Relaxed structures: WMoS4

Biaxial strain was applied to a sheet of WMoS4 in its plane. Positive strain is tensile. Only the atoms relaxed in the strained cells.

A sheet of WMoS4, relaxed in r2SCAN (VASP):
12
Lattice="11.0295 0 0 0 3.183 0 0 0 16.1424" pbc="T T F"
S 3.679 0 6.515
S 9.189 0 6.517
S 0.924 1.591 6.518
S 6.429 1.591 6.514
Mo 0.008 0 8.072
W 5.507 0 8.072
Mo 2.76 1.591 8.072
W 8.269 1.591 8.072
S 3.679 0 9.629
S 9.189 0 9.627
S 0.924 1.591 9.626
S 6.429 1.591 9.63

A sheet of WMoS4, -1% biaxial strain in its plane, relaxed in r2SCAN (VASP):
12
Lattice="10.9193 0 0 0 3.1511 0 0 0 16.1424" pbc="T T F"
S 3.641 0 6.505
S 9.098 0 6.506
S 0.915 1.576 6.508
S 6.365 1.576 6.503
Mo 0.008 0 8.072
W 5.452 0 8.072
Mo 2.731 1.576 8.072
W 8.187 1.576 8.072
S 3.641 0 9.639
S 9.098 0 9.638
S 0.915 1.576 9.636
S 6.365 1.576 9.641

A sheet of WMoS4, -1% biaxial strain in its plane, relaxed in PBE (VASP):
12
Lattice="10.9256 0 0 0 3.1533 0 0 0 16.1424" pbc="T T F"
S 3.64 0 6.494
S 9.107 0 6.494
S 0.915 1.577 6.498
S 6.369 1.577 6.49
Mo 0.008 0 8.072
W 5.455 0 8.072
Mo 2.732 1.577 8.072
W 8.193 1.577 8.072
S 9.107 0 9.65
S 0.915 1.577 9.646
S 3.64 0 9.65
S 6.369 1.577 9.654

A sheet of WMoS4, -0.5% biaxial strain in its plane, relaxed in r2SCAN (VASP):
12
Lattice="10.9744 0 0 0 3.1671 0 0 0 16.1424" pbc="T T F"
S 3.66 0 6.51
S 9.144 0 6.512
S 0.92 1.584 6.513
S 6.397 1.584 6.508
Mo 0.008 0 8.072
W 5.48 0 8.072
Mo 2.746 1.584 8.072
W 8.228 1.584 8.072
S 3.66 0 9.634
S 9.144 0 9.632
S 0.92 1.584 9.631
S 6.397 1.584 9.636

A sheet of WMoS4, -0.5% biaxial strain in its plane, relaxed in PBE (VASP):
12
Lattice="10.9808 0 0 0 3.1693 0 0 0 16.1424" pbc="T T F"
S 3.659 0 6.5
S 9.152 0 6.5
S 0.92 1.585 6.504
S 6.401 1.585 6.496
Mo 0.008 0 8.072
W 5.482 0 8.072
Mo 2.746 1.585 8.072
W 8.234 1.585 8.072
S 3.659 0 9.645
S 9.152 0 9.644
S 0.92 1.585 9.641
S 6.401 1.585 9.648

A sheet of WMoS4, +0.5% biaxial strain in its plane, relaxed in r2SCAN (VASP):
12
Lattice="11.0847 0 0 0 3.1989 0 0 0 16.1424" pbc="T T F"
S 3.698 0 6.52
S 9.234 0 6.523
S 0.929 1.599 6.523
S 6.461 1.599 6.519
Mo 0.008 0 8.072
W 5.535 0 8.072
Mo 2.774 1.599 8.072
W 8.31 1.599 8.072
S 3.698 0 9.624
S 9.234 0 9.622
S 0.929 1.599 9.621
S 6.461 1.599 9.625

A sheet of WMoS4, +0.5% biaxial strain in its plane, relaxed in PBE (VASP):
12
Lattice="11.0912 0 0 0 3.2011 0 0 0 16.1424" pbc="T T F"
S 3.698 0 6.51
S 9.242 0 6.511
S 0.929 1.601 6.514
S 6.465 1.601 6.507
Mo 0.008 0 8.072
W 5.537 0 8.072
Mo 2.774 1.601 8.072
W 8.316 1.601 8.072
S 3.698 0 9.634
S 9.242 0 9.633
S 0.929 1.601 9.63
S 6.465 1.601 9.637

A sheet of WMoS4, +1% biaxial strain in its plane, relaxed in r2SCAN (VASP):
12
Lattice="11.1399 0 0 0 3.2148 0 0 0 16.1424" pbc="T T F"
S 3.718 0 6.525
S 9.279 0 6.528
S 0.934 1.607 6.529
S 6.493 1.607 6.524
Mo 0.008 0 8.072
W 5.562 0 8.072
Mo 2.788 1.607 8.072
W 8.35 1.607 8.072
S 3.718 0 9.619
S 9.279 0 9.616
S 0.934 1.607 9.616
S 6.493 1.607 9.62

A sheet of WMoS4, +1% biaxial strain in its plane, relaxed in PBE (VASP):
12
Lattice="11.1463 0 0 0 3.217 0 0 0 16.1424" pbc="T T F"
S 3.717 0 6.515
S 9.288 0 6.516
S 0.934 1.609 6.519
S 6.497 1.609 6.512
Mo 0.008 0 8.072
W 5.565 0 8.072
Mo 2.788 1.609 8.072
W 8.357 1.609 8.072
S 3.717 0 9.629
S 9.288 0 9.628
S 0.934 1.609 9.625
S 6.497 1.609 9.632
